Monoclinic GaAl5As5P from first principles

GaAl5As5P was built from GaAl5As6 (C2/m; itself made from AlAs by substitution) by replacing 16.7% of the As by P in an ordered pattern.

Method
The geometry is from PBE (420 eV cutoff) under symmetry constraints. Single-point runs followed with r2SCAN. Values from the machine-learned potential PET-OMat-S follow a separate relaxation.

Computing times, on virtual CPUs of a shared Intel Xeon (Granite Rapids) server
Method | k-points | One run
PBE | 9×9×4 | 4.8 min on 1 CPU
r2SCAN | 9×9×4 | 6 min on 1 CPU
PET-OMat-S | n/a | under 1 s on 1 CPU
One run is the wall time to compute the 12-atom cell from scratch, at fixed geometry with those k-points, plus any analysis of its bands, orbitals and charges, which differs between methods.

The density of states is a broadened average over interpolated bands, and can be 20% or more from the value at the Fermi level itself. The formation energy's elemental references include orthorhombic P.

Properties
Property | Method and value
Formation energy (eV/atom) | PBE gives −0.214, PET-OMat-S gives −0.183
Volume per atom (Å³) | PBE gives 18.40, PET-OMat-S gives 18.49
Bulk modulus (GPa) | PET-OMat-S gives 75
Density of states within 0.4 eV of E_F (states/eV per atom) | PBE gives 0.27, r2SCAN gives 0.22

It has no band gap in PBE, and the states at the Fermi level are mainly As p.

Stability
At 0 K, PET-OMat-S finds no imaginary vibration in a supercell of 24 atoms.

Structure
data_GaAl5As5P
_symmetry_space_group_name_H-M 'Cm'
_symmetry_Int_Tables_number 8
_cell_length_a 13.637
_cell_length_b 3.74
_cell_length_c 8.925
_cell_angle_alpha 90
_cell_angle_beta 104.05
_cell_angle_gamma 90
loop_
_atom_site_label
_atom_site_fract_x
_atom_site_fract_y
_atom_site_fract_z
Al1 0.8365 0 0.1815
Al2 0.4953 0 0.4925
Al3 0.6728 0 0.3376
Al4 0.1652 0 0.8282
Al5 0.3318 0 0.6588
Ga1 0.9976 0 0
P1 0.306 0 0.3647
As1 0.3555 0 0.9753
As2 0.9725 0 0.6905
As3 0.0297 0 0.3078
As4 0.6432 0 0.028
As5 0.6939 0 0.6351